CoAsP (P21)

The starting structure is that of CoAs2 (P2_1/c), with half of the As replaced by P in one ordered arrangement.

The geometry is from PBE (GPAW, 650 eV cutoff) under symmetry constraints. Values from the machine-learned potential PET-OMat-S follow a separate relaxation.

Computing times, on virtual CPUs of a shared server
Method | k-points | One run
PBE (GPAW) | 5×4×5 | 94 s on 6 CPUs
PET-OMat-S | n/a | under 1 s on 1 CPU
One run is the wall time to compute the 12-atom cell from scratch, at fixed geometry with those k-points, plus any analysis of its bands, orbitals and charges, which differs between methods.

The properties listed below are for a state with no moment on Co. The formation energy's elemental references include orthorhombic P.

The crystal is monoclinic (P21). Its primitive cell in extended XYZ format, in Å:
12
Lattice="5.7526 0 0.0275 0 5.7361 0 -2.5 0 5.2509" pbc="T T T"
P 2.373 2.138 3.017
P 0.879 5.006 2.262
P 3.881 3.587 2.049
P -0.628 0.719 3.229
Co 3.019 0.013 2.466
Co 0.234 2.881 2.813
Co 1.46 5.73 0.225
Co 1.792 2.862 5.053
As -0.347 3.649 4.886
As 3.599 0.781 0.393
As 0.579 2.091 0.643
As 2.674 4.959 4.635

At 0 K, PET-OMat-S finds no imaginary vibration at the zone centre.

Property | PBE | PET-OMat-S
Band gap (eV) | 0.38 | n/a
Formation energy (eV/atom) | −0.398 | −0.387
Volume per atom (Å³) | 14.47 | 14.42
Bulk modulus (GPa) | n/a | 148
Harmonic-mean hole mass (m_e) | 0.63 | n/a

In PBE the conduction edge is mainly Co d.